Relaxed structures: La2PdCu

Films of La2PdCu with (010) faces were cut to different thicknesses. Each has the bulk's composition, and bare surfaces. Indices refer to the conventional cell of the ordered crystal (Amm2). The in-plane lattice was held at the bulk's, and all atoms relaxed.

La2PdCu (Amm2), relaxed in PBEsol (Quantum ESPRESSO):
{"group": "Amm2", "cell": {"a": 4.547, "b": 3.928, "c": 10.89}, "sites": [["Cu", "2b", 0.5, 0, 0.5627], ["La", "2a", 0, 0, 0.9983], ["La", "2b", 0.5, 0, 0.2742], ["Pd", "2a", 0, 0, 0.71]]}

The (010) surface of La2PdCu (Amm2), 3.9 Å film, relaxed in r2SCAN (VASP):
8
Lattice="11.0575 0 0 0 4.6351 0 0 0 14.9627" pbc="T T F"
La 8.814 2.318 6.105
La 5.113 0 6.416
Cu 0.83 2.318 7.178
Pd 2.33 0 7.419
Pd 7.859 0 7.544
Cu 6.359 2.318 7.785
La 10.641 0 8.547
La 3.285 2.318 8.858

The (010) surface of La2PdCu (Amm2), 3.9 Å film, relaxed in PBEsol (Quantum ESPRESSO):
8
Lattice="10.8891 0 0 0 4.5472 0 0 0 14.9627" pbc="T T F"
La 8.707 2.274 6.147
La 5.035 0 6.382
Cu 0.801 2.274 7.184
Pd 2.284 0 7.379
Pd 7.728 0 7.584
Cu 6.245 2.274 7.779
La 10.48 0 8.581
La 3.262 2.274 8.816

The (010) surface of La2PdCu (Amm2), 5.9 Å film, relaxed in r2SCAN (VASP):
12
Lattice="11.0575 0 0 0 4.6351 0 0 0 16.9254" pbc="T T F"
Cu 0.841 2.318 6.518
Pd 2.316 0 6.586
La 5.341 0 6.612
La 8.574 2.318 6.668
La 0.11 0 8.463
Pd 7.859 0 8.463
La 3.023 2.318 8.463
Cu 6.123 2.318 8.463
Pd 2.316 0 10.339
La 5.341 0 10.314
La 8.574 2.318 10.257
Cu 0.841 2.318 10.408

The (010) surface of La2PdCu (Amm2), 5.9 Å film, relaxed in PBEsol (Quantum ESPRESSO):
12
Lattice="10.8891 0 0 0 4.5472 0 0 0 16.9254" pbc="T T F"
Pd 2.295 0 6.62
La 5.253 0 6.621
Cu 0.804 2.274 6.558
La 8.464 2.274 6.669
La 0.075 0 8.463
Pd 7.731 0 8.463
La 2.989 2.274 8.463
Cu 6.052 2.274 8.463
Pd 2.295 0 10.305
La 5.253 0 10.305
La 8.464 2.274 10.256
Cu 0.804 2.274 10.368

The (010) surface of La2PdCu (Amm2), 7.9 Å film, relaxed in r2SCAN (VASP):
16
Lattice="11.0575 0 0 0 4.6351 0 0 0 18.8881" pbc="T T F"
La 5.22 0 6.493
La 8.684 2.318 6.482
Cu 0.922 2.318 6.709
Pd 2.322 0 6.873
Pd 7.783 0 8.041
Cu 6.167 2.318 8.141
La 0.052 0 8.563
La 3.023 2.318 8.71
La 8.552 2.318 10.178
La 5.581 0 10.325
Cu 0.639 2.318 10.747
Pd 2.254 0 10.847
Pd 7.85 0 12.015
Cu 6.451 2.318 12.179
La 10.749 0 12.395
La 3.156 2.318 12.407

The (010) surface of La2PdCu (Amm2), 7.9 Å film, relaxed in PBEsol (Quantum ESPRESSO):
16
Lattice="10.8891 0 0 0 4.5472 0 0 0 18.8881" pbc="T T F"
La 5.137 0 6.494
La 8.581 2.274 6.482
Cu 0.865 2.274 6.768
Pd 2.292 0 6.902
Pd 7.65 0 8.053
Cu 6.109 2.274 8.146
La 0.01 0 8.574
La 3.011 2.274 8.699
La 8.456 2.274 10.189
La 5.454 0 10.314
Cu 0.665 2.274 10.742
Pd 2.205 0 10.835
Pd 7.736 0 11.986
Cu 6.309 2.274 12.12
La 10.581 0 12.394
La 3.137 2.274 12.406
